Relaxed structures: Nb2WMoS8

In Nb2WMoS8, one Mo atom in 4 was replaced by Fe or Ta. All runs used one cell of 48 atoms, in which the atoms and the lattice relaxed.

Nb2WMoS8 (Pmm2), relaxed in PBE+D3(BJ):
{"group": "Pmm2", "cell": {"a": 3.234, "b": 11.935, "c": 5.609}, "sites": [["Mo", "1c", 0.5, 0, 0.1648], ["Nb", "1a", 0, 0, 0.6698], ["Nb", "1b", 0, 0.5, 0.3289], ["S", "2g", 0, 0.1291, 0.3283], ["S", "2g", 0, 0.3707, 0.6717], ["S", "2h", 0.5, 0.1314, 0.8383], ["S", "2h", 0.5, 0.3679, 0.1616], ["W", "1d", 0.5, 0.5, 0.8367]]}

Fe substituting for Mo in Nb2WMoS8 (Pmm2), 1 in 4, relaxed in PBE+D3(BJ) (doubtful):
{"group": "Amm2", "cell": {"a": 11.932, "b": 12.892, "c": 11.163}, "sites": [["Fe", "2a", 0, 0, 0.0447], ["Mo", "2a", 0, 0, 0.5421], ["Mo", "4d", 0, 0.2479, 0.5441], ["Nb", "4d", 0, 0.1237, 0.7928], ["Nb", "4d", 0, 0.1251, 0.2891], ["Nb", "4e", 0.5, 0.125, 0.4599], ["Nb", "4e", 0.5, 0.1251, 0.96], ["S", "4c", 0.1274, 0, 0.1986], ["S", "4c", 0.1322, 0, 0.7075], ["S", "4c", 0.3674, 0, 0.5434], ["S", "4c", 0.3676, 0, 0.0433], ["S", "8f", 0.124, 0.1201, 0.9664], ["S", "8f", 0.1298, 0.1246, 0.4599], ["S", "8f", 0.1322, 0.2491, 0.7063], ["S", "8f", 0.3672, 0.2499, 0.5435], ["S", "8f", 0.3702, 0.125, 0.2885], ["S", "8f", 0.3703, 0.125, 0.7886], ["W", "2b", 0.5, 0, 0.2058], ["W", "2b", 0.5, 0, 0.7059], ["W", "4e", 0.5, 0.25, 0.2059]]}

Ta substituting for Mo in Nb2WMoS8 (Pmm2), 1 in 4, relaxed in PBE+D3(BJ):
{"group": "Amm2", "cell": {"a": 11.954, "b": 12.965, "c": 11.245}, "sites": [["Mo", "2a", 0, 0, 0.5432], ["Mo", "4d", 0, 0.2473, 0.5414], ["Nb", "4d", 0, 0.1256, 0.2944], ["Nb", "4d", 0, 0.1277, 0.7868], ["Nb", "4e", 0.5, 0.125, 0.4605], ["Nb", "4e", 0.5, 0.1251, 0.9606], ["S", "4c", 0.1311, 0, 0.7067], ["S", "4c", 0.1319, 0, 0.2098], ["S", "4c", 0.3684, 0, 0.5443], ["S", "4c", 0.3685, 0, 0.0442], ["S", "8f", 0.1291, 0.1275, 0.958], ["S", "8f", 0.1303, 0.124, 0.4622], ["S", "8f", 0.1318, 0.2485, 0.2044], ["S", "8f", 0.3684, 0.2499, 0.5444], ["S", "8f", 0.3711, 0.125, 0.789], ["S", "8f", 0.3711, 0.125, 0.2891], ["Ta", "2a", 0, 0, 0.044], ["W", "2b", 0.5, 0, 0.2065], ["W", "2b", 0.5, 0, 0.7068], ["W", "4e", 0.5, 0.2499, 0.7068]]}
